Computed properties of YGaS3 (Pnma)

YGaS3 was built from YGaO3 (Pnma) by replacing O by S.

Method
r2SCAN: meta-GGA DFT (VASP), gave the structure
HSE06: hybrid DFT (VASP), at the r2SCAN geometry

Computing times, on virtual CPUs of a shared AMD EPYC server
Method | k-points | One run
r2SCAN (VASP) | 4×3×4 | 2.9 min on 12 CPUs
TPSS (VASP) | 4×3×4 | 4.8 min on 8 CPUs
HSE06 (VASP) | 2×2×2 | 15 min on 16 CPUs
SCAN0 (VASP) | 2×2×2 | 14 min on 16 CPUs
One run is the wall time to compute the 20-atom cell from scratch, at fixed geometry with those k-points, plus any analysis of its bands, orbitals and charges, which differs between methods.

A machine-learned potential finds that this structure, once disturbed, distorts and gains at least 22 meV per atom. The formation energy's elemental references include the S8 molecule.

Properties
Method | Band gap (eV) | Formation energy (eV/atom) | Volume per atom (Å³) | Harmonic-mean hole mass (m_e)
r2SCAN | 1.75 | −1.507 | 19.85 | 0.58
HSE06 | 2.29 | n/a | n/a | n/a

In r2SCAN the valence edge is mainly S p; the conduction edge is mainly Ga s and S p. SCAN0 typically makes a semiconductor's gap 0.7 eV too wide. The hybrid SCAN0 in the program VASP disagrees on the band gap, giving 3.15 eV.

Stability
At 0 K, the machine-learned potential MACE-MPA-0+D3(BJ) finds no imaginary vibration in a supercell of 80 atoms.

Structure
The crystal is orthorhombic (Pnma). Its primitive cell in fractional coordinates:
a, b, c = 6.935, 9.105, 6.287 Å; α, β, γ = 90°, 90°, 90°
S 0.4684 0.25 0.6324
S 0.5316 0.75 0.3676
S 0.0316 0.75 0.1324
S 0.9684 0.25 0.8676
S 0.1768 0.5597 0.6833
S 0.8232 0.4403 0.3167
S 0.3232 0.4403 0.1833
S 0.6768 0.5597 0.8167
S 0.6768 0.9403 0.8167
S 0.3232 0.0597 0.1833
S 0.8232 0.0597 0.3167
S 0.1768 0.9403 0.6833
Ga 0 0 0
Ga 0.5 0 0.5
Ga 0.5 0.5 0.5
Ga 0 0.5 0
Y 0.1078 0.25 0.4602
Y 0.8922 0.75 0.5398
Y 0.3922 0.75 0.9602
Y 0.6078 0.25 0.0398